Relaxed structures: ZrAl2Si

In ZrAl2Si, every Zr atom was replaced by Sc, Ti or Hf. Each began in the structure of ZrAl2Si, and the atoms and the lattice relaxed within its symmetry.

ZrAl2Si (I-4m2), relaxed in r2SCAN (our DFT code):
{"group": "I-4m2", "cell": {"a": 3.898, "c": 8.644}, "sites": [["Al", "2b", 0, 0, 0.5], ["Al", "2c", 0, 0.5, 0.25], ["Si", "2d", 0, 0.5, 0.75], ["Zr", "2a", 0, 0, 0]]}

ZrAl2Si (I-4m2), relaxed in PBEsol (our DFT code):
{"group": "I-4m2", "cell": {"a": 3.886, "c": 8.597}, "sites": [["Al", "2b", 0, 0, 0.5], ["Al", "2c", 0, 0.5, 0.25], ["Si", "2d", 0, 0.5, 0.75], ["Zr", "2a", 0, 0, 0]]}

ZrAl2Si (I-4m2), relaxed in PBEsol+SOC (VASP):
{"group": "I-4m2", "cell": {"a": 3.888, "c": 8.599}, "sites": [["Al", "2b", 0, 0, 0.5], ["Al", "2c", 0, 0.5, 0.25], ["Si", "2d", 0, 0.5, 0.75], ["Zr", "2a", 0, 0, 0]]}

ZrAl2Si (I-4m2), relaxed in OFR2 (VASP):
{"group": "I-4m2", "cell": {"a": 3.887, "c": 8.615}, "sites": [["Al", "2b", 0, 0, 0.5], ["Al", "2c", 0, 0.5, 0.25], ["Si", "2d", 0, 0.5, 0.75], ["Zr", "2a", 0, 0, 0]]}

ZrAl2Si (I-4m2), relaxed in TPSS (VASP):
{"group": "I-4m2", "cell": {"a": 3.898, "c": 8.62}, "sites": [["Al", "2b", 0, 0, 0.5], ["Al", "2c", 0, 0.5, 0.25], ["Si", "2d", 0, 0.5, 0.75], ["Zr", "2a", 0, 0, 0]]}

ScAl2Si (I-4m2), relaxed in PBEsol+SOC (VASP):
{"group": "I-4m2", "cell": {"a": 3.874, "c": 8.636}, "sites": [["Al", "2b", 0, 0, 0.5], ["Al", "2c", 0, 0.5, 0.25], ["Sc", "2a", 0, 0, 0], ["Si", "2d", 0, 0.5, 0.75]]}

ScAl2Si (I-4m2), relaxed in OFR2 (VASP):
{"group": "I-4m2", "cell": {"a": 3.88, "c": 8.642}, "sites": [["Al", "2b", 0, 0, 0.5], ["Al", "2c", 0, 0.5, 0.25], ["Sc", "2a", 0, 0, 0], ["Si", "2d", 0, 0.5, 0.75]]}

ScAl2Si (I-4m2), relaxed in TPSS (VASP):
{"group": "I-4m2", "cell": {"a": 3.882, "c": 8.65}, "sites": [["Al", "2b", 0, 0, 0.5], ["Al", "2c", 0, 0.5, 0.25], ["Sc", "2a", 0, 0, 0], ["Si", "2d", 0, 0.5, 0.75]]}

TiAl2Si (I-4m2), relaxed in PBEsol (our DFT code):
{"group": "I-4m2", "cell": {"a": 3.754, "c": 8.253}, "sites": [["Al", "2b", 0, 0, 0.5], ["Al", "2c", 0, 0.5, 0.25], ["Si", "2d", 0, 0.5, 0.75], ["Ti", "2a", 0, 0, 0]]}

TiAl2Si (I-4m2), relaxed in PBEsol+SOC (VASP):
{"group": "I-4m2", "cell": {"a": 3.755, "c": 8.254}, "sites": [["Al", "2b", 0, 0, 0.5], ["Al", "2c", 0, 0.5, 0.25], ["Si", "2d", 0, 0.5, 0.75], ["Ti", "2a", 0, 0, 0]]}

TiAl2Si (I-4m2), relaxed in OFR2 (VASP):
{"group": "I-4m2", "cell": {"a": 3.753, "c": 8.252}, "sites": [["Al", "2b", 0, 0, 0.5], ["Al", "2c", 0, 0.5, 0.25], ["Si", "2d", 0, 0.5, 0.75], ["Ti", "2a", 0, 0, 0]]}

TiAl2Si (I-4m2), relaxed in TPSS (VASP):
{"group": "I-4m2", "cell": {"a": 3.759, "c": 8.265}, "sites": [["Al", "2b", 0, 0, 0.5], ["Al", "2c", 0, 0.5, 0.25], ["Si", "2d", 0, 0.5, 0.75], ["Ti", "2a", 0, 0, 0]]}

HfAl2Si (I-4m2), relaxed in r2SCAN (our DFT code):
{"group": "I-4m2", "cell": {"a": 3.88, "c": 8.523}, "sites": [["Al", "2b", 0, 0, 0.5], ["Al", "2c", 0, 0.5, 0.25], ["Hf", "2a", 0, 0, 0], ["Si", "2d", 0, 0.5, 0.75]]}

HfAl2Si (I-4m2), relaxed in PBEsol (our DFT code):
{"group": "I-4m2", "cell": {"a": 3.874, "c": 8.495}, "sites": [["Al", "2b", 0, 0, 0.5], ["Al", "2c", 0, 0.5, 0.25], ["Hf", "2a", 0, 0, 0], ["Si", "2d", 0, 0.5, 0.75]]}

HfAl2Si (I-4m2), relaxed in PBEsol+SOC (VASP):
{"group": "I-4m2", "cell": {"a": 3.876, "c": 8.496}, "sites": [["Al", "2b", 0, 0, 0.5], ["Al", "2c", 0, 0.5, 0.25], ["Hf", "2a", 0, 0, 0], ["Si", "2d", 0, 0.5, 0.75]]}

HfAl2Si (I-4m2), relaxed in OFR2 (VASP):
{"group": "I-4m2", "cell": {"a": 3.871, "c": 8.498}, "sites": [["Al", "2b", 0, 0, 0.5], ["Al", "2c", 0, 0.5, 0.25], ["Hf", "2a", 0, 0, 0], ["Si", "2d", 0, 0.5, 0.75]]}

HfAl2Si (I-4m2), relaxed in TPSS (VASP):
{"group": "I-4m2", "cell": {"a": 3.885, "c": 8.513}, "sites": [["Al", "2b", 0, 0, 0.5], ["Al", "2c", 0, 0.5, 0.25], ["Hf", "2a", 0, 0, 0], ["Si", "2d", 0, 0.5, 0.75]]}

TiAl2Si (I-4m2), held on the lattice of ZrAl2Si, relaxed in r2SCAN (our DFT code):
{"group": "I-4m2", "cell": {"a": 3.898, "c": 8.645}, "sites": [["Al", "2b", 0, 0, 0.5], ["Al", "2c", 0, 0.5, 0.25], ["Si", "2d", 0, 0.5, 0.75], ["Ti", "2a", 0, 0, 0]]}

TiAl2Si (I-4m2), held on the lattice of ZrAl2Si, relaxed in PBEsol (our DFT code):
{"group": "I-4m2", "cell": {"a": 3.886, "c": 8.598}, "sites": [["Al", "2b", 0, 0, 0.5], ["Al", "2c", 0, 0.5, 0.25], ["Si", "2d", 0, 0.5, 0.75], ["Ti", "2a", 0, 0, 0]]}

TiAl2Si (I-4m2), held on the lattice of ZrAl2Si, relaxed in PBEsol+SOC (VASP):
{"group": "I-4m2", "cell": {"a": 3.888, "c": 8.599}, "sites": [["Al", "2b", 0, 0, 0.5], ["Al", "2c", 0, 0.5, 0.25], ["Si", "2d", 0, 0.5, 0.75], ["Ti", "2a", 0, 0, 0]]}

TiAl2Si (I-4m2), held on the lattice of ZrAl2Si, relaxed in OFR2 (VASP):
{"group": "I-4m2", "cell": {"a": 3.887, "c": 8.614}, "sites": [["Al", "2b", 0, 0, 0.5], ["Al", "2c", 0, 0.5, 0.25], ["Si", "2d", 0, 0.5, 0.75], ["Ti", "2a", 0, 0, 0]]}

TiAl2Si (I-4m2), held on the lattice of ZrAl2Si, relaxed in TPSS (VASP):
{"group": "I-4m2", "cell": {"a": 3.898, "c": 8.62}, "sites": [["Al", "2b", 0, 0, 0.5], ["Al", "2c", 0, 0.5, 0.25], ["Si", "2d", 0, 0.5, 0.75], ["Ti", "2a", 0, 0, 0]]}
